Relaxed structures: ScVO4

In ScVO4, one Sc atom in 4 was replaced by Ti, Y or Hf. All runs used one cell of 24 atoms, in which the atoms and the lattice relaxed.

ScVO4 (C2/c), relaxed in r2SCAN (VASP):
{"group": "C2/c", "cell": {"a": 6.874, "b": 10.632, "c": 4.862, "beta": 134.93}, "sites": [["O", "8f", 0.1614, 0.2074, 0.1505], ["O", "8f", 0.2389, 0.4575, 0.3269], ["Sc", "4e", 0, 0.375, 0.75], ["V", "4e", 0, 0.1246, 0.25]]}

ScVO4 (C2/c), relaxed in PBEsol (VASP):
{"group": "C2/c", "cell": {"a": 6.851, "b": 10.554, "c": 4.844, "beta": 134.99}, "sites": [["O", "8f", 0.162, 0.2081, 0.1501], ["O", "8f", 0.238, 0.4581, 0.3259], ["Sc", "4e", 0, 0.375, 0.75], ["V", "4e", 0, 0.125, 0.25]]}

Ti substituting for Sc in ScVO4 (C2/c), 1 in 4, spin-polarized, relaxed in r2SCAN (VASP):
24
Lattice="-2.3323 -2.2634 5.2504 2.3323 2.2634 5.2504 -5.1074 4.9702 0" pbc="T T T"
V -2.539 2.479 0.203
O -1.206 1.524 0.921
O -3.787 3.565 0.914
Ti -0.111 2.374 2.626
O -1.639 1.415 3.403
O -3.363 3.709 3.474
O 0.668 1.16 4.412
O -4.132 1.355 4.411
O -0.89 3.589 4.412
O -5.862 3.837 4.411
Sc 2.296 2.275 5.238
Sc -2.517 2.474 5.238
V -0.015 0.006 5.454
O -1.347 0.961 6.172
O -3.874 3.891 6.164
O 1.177 1.313 6.925
O -1.398 3.435 6.925
O -3.608 1.57 7.069
O -6.386 3.622 7.069
V -0.111 2.374 7.653
V -4.997 2.596 7.687
Sc -2.664 4.859 7.85
O -0.914 1.07 8.654
O -4.298 3.747 8.724

Ti substituting for Sc in ScVO4 (C2/c), 1 in 4, spin-polarized, relaxed in PBEsol (VASP):
24
Lattice="-2.3165 -2.234 5.1959 2.3165 2.234 5.1959 -5.1257 4.9603 0" pbc="T T T"
V -2.553 2.463 0.215
O -1.207 1.498 0.918
O -3.814 3.56 0.922
Sc -5.003 2.603 2.602
O -1.674 1.354 3.367
O -3.361 3.679 3.458
O 0.639 1.19 4.347
O -0.886 3.525 4.347
O -4.163 1.379 4.355
O -5.842 3.828 4.355
Sc -2.554 2.479 5.183
V -0.01 0.017 5.411
O -1.356 0.982 6.113
O -3.875 3.881 6.118
O 1.162 1.301 6.846
O -1.408 3.413 6.846
O -3.615 1.555 6.983
O -6.39 3.651 6.983
V -0.123 2.357 7.551
V -5.003 2.603 7.593
Ti -2.44 0.123 7.788
O -0.889 1.126 8.563
O -4.328 3.761 8.654
Sc -0.009 0.001 10.379

Y substituting for Sc in ScVO4 (C2/c), 1 in 4, relaxed in r2SCAN (VASP):
24
Lattice="-2.4537 -2.4525 5.3887 2.4537 2.4525 5.3887 -4.9082 4.9058 0" pbc="T T T"
O -1.221 1.631 0.862
O -3.761 3.218 0.874
Y 0 2.453 2.694
V -2.454 4.906 2.702
O -1.724 1.239 3.636
O -3.237 3.603 3.551
O 0.838 1.243 4.517
O -4.158 1.295 4.523
O -5.658 3.611 4.523
O -0.838 3.662 4.517
Sc -7.341 2.436 5.387
Sc -2.475 2.47 5.387
V -4.89 4.891 5.389
V -0.019 4.92 5.389
O -1.233 0.822 6.251
O -3.601 4.14 6.263
O -3.68 1.712 7.139
O -6.136 3.194 7.139
O 1.31 1.681 7.231
O -1.311 3.224 7.231
V 0 2.453 8.078
Sc -2.454 4.906 8.08
O -4.125 3.756 8.939
O -0.73 1.214 9.025

Y substituting for Sc in ScVO4 (C2/c), 1 in 4, relaxed in PBEsol (VASP):
24
Lattice="-2.4417 -2.4381 5.3491 2.4417 2.4381 5.3491 -4.894 4.8867 0" pbc="T T T"
V -2.465 2.46 0.006
O -1.214 1.616 0.863
O -3.757 3.209 0.874
Y -0.003 2.441 2.674
V -2.45 4.884 2.683
O -3.23 3.582 3.531
O -1.72 1.237 3.614
O 0.836 1.238 4.478
O -4.143 1.299 4.486
O -5.64 3.593 4.486
O -0.841 3.643 4.478
Sc -7.316 2.43 5.349
Sc -2.467 2.462 5.349
V -4.876 4.871 5.355
O -1.233 0.828 6.212
O -3.584 4.121 6.223
O -3.665 1.703 7.079
O -6.118 3.189 7.079
O 1.312 1.667 7.17
O -1.318 3.214 7.17
V -0.003 2.441 8.01
Sc -2.45 4.884 8.02
O -4.111 3.748 8.88
O -0.727 1.206 8.963

Hf substituting for Sc in ScVO4 (C2/c), 1 in 4, spin-polarized, relaxed in r2SCAN (VASP):
24
Lattice="-2.4355 -2.4362 5.2865 2.4355 2.4362 5.2865 -4.8683 4.8697 0" pbc="T T T"
O -1.146 1.647 0.875
O -3.667 3.257 0.884
Sc -4.869 2.434 2.649
V -2.433 4.87 2.658
O -1.6 1.325 3.475
O -3.249 3.595 3.536
O -4.039 1.244 4.408
O 0.782 1.283 4.405
O -5.699 3.625 4.408
O -0.781 3.588 4.405
V -4.865 0.004 5.284
Sc -2.437 2.445 5.287
V -4.873 4.864 5.284
Sc -2.43 7.295 5.287
O -1.288 0.787 6.161
O -3.635 4.047 6.171
O 1.277 1.624 7.042
O -1.275 3.247 7.042
O -3.544 1.599 7.094
O -6.194 3.269 7.094
Hf -2.435 -0.001 7.925
V 0.001 2.435 7.916
O -0.834 1.11 8.761
O -4.053 3.709 8.823

Hf substituting for Sc in ScVO4 (C2/c), 1 in 4, spin-polarized, relaxed in PBEsol (VASP):
24
Lattice="-2.4268 -2.4273 5.2471 2.4268 2.4273 5.2471 -4.851 4.8521 0" pbc="T T T"
O -1.126 1.64 0.874
O -3.674 3.247 0.887
Sc -4.852 2.425 2.628
V -2.425 4.853 2.635
O -1.6 1.314 3.458
O -3.235 3.594 3.515
O -4.025 1.257 4.366
O 0.782 1.291 4.366
O -5.678 3.594 4.366
O -0.78 3.562 4.366
V -4.849 0.007 5.246
Sc -2.427 2.435 5.247
V -4.854 4.844 5.246
Sc -2.422 7.27 5.247
O -1.3 0.787 6.121
O -3.603 4.031 6.134
O -3.545 1.597 7.031
O 1.262 1.622 6.985
O -1.261 3.232 6.985
O -6.159 3.253 7.031
Hf -2.426 -0.001 7.867
V 0.001 2.427 7.863
O -0.826 1.112 8.705
O -4.042 3.684 8.762
